Relaxed structures: CrFe2Al

One point defect at a time was put into CrFe2Al: Fe-on-Al antisite; Cr vacancy; Cr-on-Fe antisite. The perfect cell has 32 atoms. Its lattice was held, and the atoms relaxed.

A neutral Fe-on-Al antisite in CrFe2Al (Fm-3m), 32-atom cell, spin-polarized, relaxed in PBEsol (Quantum ESPRESSO) (doubtful):
{"group": "Fm-3m", "cell": {"a": 11.195}, "sites": [["Al", "4b", 0, 0, 0.5], ["Al", "24d", 0, 0.25, 0.25], ["Cr", "8c", 0.25, 0.25, 0.25], ["Cr", "24e", 0, 0, 0.245], ["Fe", "4a", 0, 0, 0], ["Fe", "32f", 0.1238, 0.1238, 0.1238], ["Fe", "32f", 0.125, 0.125, 0.375]]}

A neutral Cr vacancy in CrFe2Al (Fm-3m), 32-atom cell, spin-polarized, relaxed in PBEsol (Quantum ESPRESSO):
{"group": "Fm-3m", "cell": {"a": 11.195}, "sites": [["Al", "8c", 0.25, 0.25, 0.25], ["Al", "24e", 0, 0, 0.255], ["Cr", "4a", 0, 0, 0], ["Cr", "24d", 0, 0.25, 0.25], ["Fe", "32f", 0.1239, 0.1239, 0.1239], ["Fe", "32f", 0.1284, 0.1284, 0.3716]]}

A neutral Cr-on-Fe antisite in CrFe2Al (Fm-3m), 32-atom cell, spin-polarized, relaxed in PBEsol (Quantum ESPRESSO):
{"group": "F-43m", "cell": {"a": 11.195}, "sites": [["Al", "16e", 0.126, 0.126, 0.626], ["Al", "16e", 0.1265, 0.1265, 0.1265], ["Cr", "4a", 0, 0, 0], ["Cr", "16e", 0.1225, 0.1225, 0.8775], ["Cr", "16e", 0.1244, 0.1244, 0.3756], ["Fe", "4b", 0, 0, 0.5], ["Fe", "4c", 0.25, 0.25, 0.25], ["Fe", "4d", 0.25, 0.25, 0.75], ["Fe", "24f", 0, 0, 0.2511], ["Fe", "24g", 0.0006, 0.25, 0.25]]}
